CaIrRhO6 (P-31m)

This crystal was modelled from SrIrRhO6 (P312) by rearranging the Rh and Ir atoms into a pattern of space group P-31m, then replacing Sr by Ca.

Method
We optimised the atoms and lattice with plane-wave PBEsol in VASP, keeping the symmetry. We then ran the hybrid HSE06 (VASP) on the result. For comparison we relaxed it with the machine-learned potential SevenNet-l3i5.

Computing times, on virtual CPUs of a shared Intel Xeon server
Method | k-points | One run
PBEsol (VASP) | 7×7×3 | 2.6 min on 16 CPUs
HSE06 (VASP) | 4×4×2 | 2.6 h on 16 CPUs
SevenNet-l3i5 | n/a | 1.1 s on 1 CPU
One run is the wall time to compute the 18-atom cell from scratch, at fixed geometry with those k-points, plus any analysis of its bands, orbitals and charges, which differs between methods.

The density of states is a broadened average over interpolated bands, and can be 20% or more from the value at the Fermi level itself. The spins were started parallel, and another order may lie lower.

Structure
The crystal is trigonal (P-31m). Its primitive cell in extended XYZ format, in Å:
18
Lattice="5.2105 0 0 -2.6052 4.5124 0 0 0 9.6376" pbc="T T T"
O 1.941 0.012 3.448
O 1.936 0.012 8.275
O -0.97 1.693 3.448
O -0.968 1.689 8.275
O 1.635 2.844 3.448
O 1.637 2.848 8.275
O -1.635 2.844 1.371
O -1.637 2.848 6.181
O 3.27 0.012 1.371
O 3.275 0.012 6.181
O 0.97 1.693 1.371
O 0.968 1.689 6.181
Ca 0 0.012 0.088
Ca 0 0.012 4.731
Rh 0 3.02 2.409
Rh 2.605 1.516 2.409
Ir 0 3.02 7.228
Ir 2.605 1.516 7.228

Stability
At 0 K, SevenNet-l3i5 finds no imaginary vibration in a supercell of 72 atoms.

Properties
Formation energy (eV/atom): PBEsol gives −1.304, SevenNet-l3i5 gives −1.226
Spin moment per atom (μB): PBEsol gives 0.22, HSE06 gives 0.44
Volume per atom (Å³): PBEsol gives 12.59, SevenNet-l3i5 gives 13.11
Bulk modulus (GPa): SevenNet-l3i5 gives 84
Density of states within 0.4 eV of E_F (states/eV per atom): PBEsol gives 0.74

It has no band gap in PBEsol, and the states at the Fermi level are mainly O p, Ir d and Rh d.